Tetragonal CaLa2SnO from first principles

The starting structure is a calculated one from the Alexandria database (agm001619166).

We optimised the atoms and lattice with plane-wave r2SCAN in our DFT code, keeping the symmetry. For comparison we relaxed it with PBEsol (our DFT code).

Computing times, on virtual CPUs of a shared AMD EPYC server
Method | k-points | One run
r2SCAN (our DFT code) | 8×8×8 | 52 s on 1 CPU
PBEsol (our DFT code) | 8×8×8 | 33 s on 1 CPU
r2SCAN+rVV10 (our DFT code) | 8×8×8 | 38 s on 1 CPU
HSE06 (our DFT code) | 7×7×7 | 41 s on 4 CPUs
HSEsol+SOC (our DFT code) | 7×7×7 | 94 s on 12 CPUs
One run is the wall time to compute the 5-atom cell from scratch, at fixed geometry with those k-points, plus any analysis of its bands, orbitals and charges, which differs between methods.

The plasma energy is the unscreened one, from the bands' slopes on the Fermi surface, which was sampled on a fine grid of its own, and not on the k-mesh. It is not the plasmon's energy, which is shifted by transitions between bands. Among metals that have been measured, Drude fits to optical data mostly come within 10% of such values for simple and noble metals. They are up to about 40% lower for transition metals and their compounds, and lower still for strongly correlated ones. The mean over directions is a root mean square. The product ρλ of resistivity and mean free path follows from the Fermi surface alone, which was sampled on a fine grid of its own, and not on the k-mesh. It assumes one mean free path λ for all electrons, and gives neither ρ nor λ by itself. The smaller it is, the less resistivity a thin film's or wire's surfaces add. As a guide to real films it is rough: among metals that have been measured, fits to resistivity against thickness match it for some, and are larger for most, at times tenfold. The mean over directions is a harmonic one.

The crystal is tetragonal (P4/mmm). Its primitive cell in POSCAR format:
CaLa2SnO
1.0
5.0889 0 0
0 5.0889 0
0 0 4.8185
O Ca Sn La
1 1 1 2
Direct
0 0 0.5
0 0 0
0.5 0.5 0
0 0.5 0.5
0.5 0 0.5

Method | Formation energy (eV/atom) | Volume per atom (Å³) | Drude plasma energy (mean over directions), in eV | Resistivity times mean free path, ρλ (mean over directions), in 10⁻¹⁶ Ω m²
r2SCAN | −1.662 | 24.96 | 3.83 | 14.0
PBEsol | −1.581 | 24.00 | 3.85 | 14.0

It has no band gap in r2SCAN, and the states at the Fermi level are mainly La d. It has none in HSE06 or HSEsol+SOC either. PBEsol in the program GPAW has no result, as it didn't converge within the allowed steps.

At 0 K, the machine-learned potential SevenNet-l3i5 finds a vibration that is very soft or unstable.